Relaxed structures: HfTe2

In a sheet of HfTe2, every Te atom was replaced by S or Se. Each began in the structure of HfTe2, and the atoms and the in-plane lattice relaxed within its symmetry.

A sheet of HfTe2, relaxed in LDA (VASP):
3
Lattice="3.8428 0 0 -1.9214 3.3279 0 0 0 16.5841" pbc="T T F"
Te 1.921 1.109 6.517
Hf 0 0 8.292
Te 0 2.219 10.067

A sheet of HfSe2, relaxed in LDA (VASP):
3
Lattice="3.6773 0 0 -1.8386 3.1846 0 0 0 16.3041" pbc="T T F"
Se 1.839 1.062 6.59
Hf 0 0 8.152
Se 0 2.123 9.714
